Monoclinic CaNdCrO4 from first principles

The starting structure is Materials Project mp-1227175.

Method
VASP relaxed the atoms and the lattice in PBE+U, with PBE PAW potentials (O, Ca_pv, Cr_pv, Nd_3), a 520 eV cutoff, Gaussian smearing of 0.05 eV, U = 3.7 eV on Cr d and 4×4×2 k-points along the computed cell's own vectors. r2SCAN was run once at that geometry, with no U, from the same starting spins. Its potential for Cr has the 3p shell in the core. The spins are collinear and spin–orbit coupling is left out, so no moment has an orbital part. An atom's moment is the part within a sphere round it, so the atoms' moments needn't add up to the cell's. In a test, such moments on V to Ni lay typically 0.2 to 0.4 μB from measured ordered moments. In a test, a search of spin orders like the one below ended with antiparallel spins for three in four known antiferromagnets, and with parallel ones for seven in eight ferromagnets.

Computing times, on virtual CPUs of a shared server
Method | k-points | Work | Runs | Total CPU time
PBE+U (VASP) | 4×4×2 | 1 cell of 28 atoms, relaxed | 8 | 5 h
r2SCAN (VASP) | 4×4×2 | 1 cell of 28 atoms, fixed geometry | 1 | 79 min
A total includes any relaxation, mostly from another method's geometry, and further runs for band edges, spin states, other properties or references, whose cells and meshes can differ.

The 4f electrons of Nd are frozen in the core, as in Nd³⁺, so no computed moment includes theirs. By Hund's rules the free ion has 3.27 μB, from spin and orbit together, and a crystal's field can lower that. The PBE+U formation energy is against the pure elements, each relaxed by the same method but with no U on Cr. It includes the fitted corrections of Wang et al. (2021) that the Materials Project uses: −0.687 eV for each O and −1.999 eV for each Cr. In a test on known compounds, such values lay typically 0.05 eV per atom from measured enthalpies, and over 0.18 in one case of ten. It doesn't show whether the crystal is stable against other compounds.

Structure
The crystal is monoclinic (C2/m). Its 28-atom cell in POSCAR format:
CaNdCrO4
1.0
0 5.4352 0
0.0299 0 -5.6002
-11.9511 0 0.0094
O Ca Cr Nd
16 4 4 4
Direct
0 0.434 0.3298
0 0.566 0.6702
0 0.9394 0.1703
0 0.0606 0.8297
0.2463 0.2452 0.5205
0.2463 0.7548 0.4795
0.7537 0.7548 0.4795
0.7537 0.2452 0.5205
0.5 0.434 0.8298
0.5 0.566 0.1702
0.5 0.9394 0.6703
0.5 0.0606 0.3297
0.7463 0.2452 0.0205
0.7463 0.7548 0.9795
0.2537 0.7548 0.9795
0.2537 0.2452 0.0205
0 0.5142 0.1425
0 0.4858 0.8575
0.5 0.5142 0.6425
0.5 0.4858 0.3575
0 0.5 0.5
0 0 0
0.5 0.5 0
0.5 0 0.5
0 0.0206 0.3579
0 0.9794 0.6421
0.5 0.0206 0.8579
0.5 0.9794 0.1421

Spin moments in μB, without the 4f electrons of Nd, in the same order of atoms:
PBE+U: −0.01 −0.01 −0.02 −0.02 0.00 0.00 0.00 0.00 0.01 0.01 0.02 0.02 0.00 0.00 0.00 0.00 0.00 0.00 0.00 0.00 2.87 2.86 −2.87 −2.86 0.00 0.00 0.00 0.00
r2SCAN: 0.00 0.00 −0.01 −0.01 0.00 0.00 0.00 0.00 0.00 0.00 0.01 0.01 0.00 0.00 0.00 0.00 0.00 0.00 0.00 0.00 2.78 2.77 −2.78 −2.77 0.00 0.00 0.00 0.00

Results
Net spin moment of the 28-atom cell, without the 4f electrons of Nd: PBE+U gives 0.00 μB, r2SCAN gives 0.00 μB
Formation energy: PBE+U gives −3.156 eV/atom
Volume: PBE+U gives 12.99 Å³ per atom

In PBE+U the state given has antiparallel spins that cancel, and a gap at the computed k-points. Its spins started with sizes of 4 μB on Cr. The cell was doubled to hold this order. The crystal was first relaxed from a start with parallel spins, and two other patterns of signs were then tried at that geometry. The lower lay 52 meV per atom of Cr below the first state, so it was relaxed in its turn and is the one given. The first had parallel spins, with a net moment of 12.00 μB for this cell. An order that wasn't tried may lie lower. The relaxation kept the symmetry of the atoms and their starting spins. Any distortions of under 0.02 Å were then averaged out.